Relaxed structures: Hf4CN

The amount of V in Hf4CN was varied, by putting it in place of one Hf atom (next to 1 C and 2 N) in cells of 24, 12 and 6 atoms. In each cell the atoms and the lattice relaxed.

Hf4CN (Cmmm), relaxed in r2SCAN (VASP):
{"group": "Cmmm", "cell": {"a": 7.562, "b": 7.578, "c": 3.292}, "sites": [["C", "2a", 0, 0, 0], ["Hf", "4g", 0.2029, 0.5, 0], ["Hf", "4j", 0, 0.2043, 0.5], ["N", "2c", 0, 0.5, 0.5]]}

V substituting for Hf (next to 1 C and 2 N) in Hf4CN (Cmmm), 6.25% V, relaxed in r2SCAN (VASP):
{"group": "Imm2", "cell": {"a": 7.583, "b": 13.084, "c": 7.459}, "sites": [["C", "2a", 0, 0, 0.0018], ["C", "2b", 0, 0.5, 0.984], ["C", "4d", 0, 0.25, 0.0005], ["Hf", "2a", 0, 0, 0.2993], ["Hf", "2a", 0, 0, 0.7034], ["Hf", "2b", 0, 0.5, 0.296], ["Hf", "4d", 0, 0.2509, 0.7028], ["Hf", "4d", 0, 0.2523, 0.2978], ["Hf", "8e", 0.2045, 0.3755, 0.9938], ["Hf", "8e", 0.2064, 0.124, 0.0059], ["N", "4d", 0, 0.1256, 0.5023], ["N", "4d", 0, 0.3788, 0.5049], ["V", "2b", 0, 0.5, 0.7002]]}

V substituting for Hf (next to 1 C and 2 N) in Hf4CN (Cmmm), 6.25% V, relaxed in PBE (Quantum ESPRESSO):
{"group": "Imm2", "cell": {"a": 7.63, "b": 13.147, "c": 7.502}, "sites": [["C", "2a", 0, 0, 0.9982], ["C", "2b", 0, 0.5, 0.0164], ["C", "4d", 0, 0.2499, 0.9993], ["Hf", "2a", 0, 0, 0.2963], ["Hf", "2a", 0, 0, 0.701], ["Hf", "2b", 0, 0.5, 0.7049], ["Hf", "4d", 0, 0.2508, 0.2968], ["Hf", "4d", 0, 0.2526, 0.7023], ["Hf", "8e", 0.2044, 0.3755, 0.0065], ["Hf", "8e", 0.2063, 0.1239, 0.994], ["N", "4d", 0, 0.1256, 0.4979], ["N", "4d", 0, 0.3792, 0.494], ["V", "2b", 0, 0.5, 0.3004]]}

V substituting for Hf (next to 1 C and 2 N) in Hf4CN (Cmmm), 12.5% V, relaxed in r2SCAN (VASP):
12
Lattice="3.7948 -3.6741 3.249 3.7948 3.6741 3.249 -3.7948 3.6741 3.249" pbc="T T T"
Hf 1.567 0.004 1.624
Hf 3.795 -1.487 3.249
C 0 0.112 3.249
Hf 3.795 1.471 3.249
V 0 2.194 3.249
C 3.795 3.66 3.249
N 0 3.618 4.821
N 3.795 -0.056 4.926
Hf 1.567 0.004 4.874
Hf 2.228 3.678 4.873
Hf 3.795 1.493 6.498
Hf 2.228 3.678 8.123

V substituting for Hf (next to 1 C and 2 N) in Hf4CN (Cmmm), 12.5% V, relaxed in PBE (Quantum ESPRESSO):
12
Lattice="3.8213 -3.6938 3.2632 3.8213 3.6938 3.2632 -3.8213 3.6938 3.2632" pbc="T T T"
Hf 1.576 0.005 1.631
Hf 3.821 -1.498 3.263
C 0 0.117 3.263
Hf 3.821 1.478 3.263
V 0 2.212 3.263
C 3.821 3.677 3.263
N 0 3.631 4.839
Hf 1.576 0.005 4.895
Hf 2.245 3.699 4.894
N 3.821 -0.063 4.951
Hf 3.821 1.507 6.526
Hf 2.245 3.699 8.158

V substituting for Hf (next to 1 C and 2 N) in Hf4CN (Cmmm), 25% V, relaxed in r2SCAN (VASP):
6
Lattice="0 0 3.2051 3.8073 -3.5504 0 3.8073 3.5504 0" pbc="T T T"
C 3.807 -3.451 0
V 3.807 -1.419 0
Hf 3.807 1.424 0
N 3.807 -0.126 1.603
Hf 1.587 0.011 1.603
Hf 6.027 0.011 1.603

V substituting for Hf (next to 1 C and 2 N) in Hf4CN (Cmmm), 25% V, relaxed in PBE (Quantum ESPRESSO):
6
Lattice="0 0 3.2179 3.8356 -3.566 0 3.8356 3.566 0" pbc="T T T"
C 3.836 -3.466 0
V 3.836 -1.424 0
Hf 3.836 1.431 0
N 3.836 -0.136 1.609
Hf 1.597 0.015 1.609
Hf 6.075 0.015 1.609
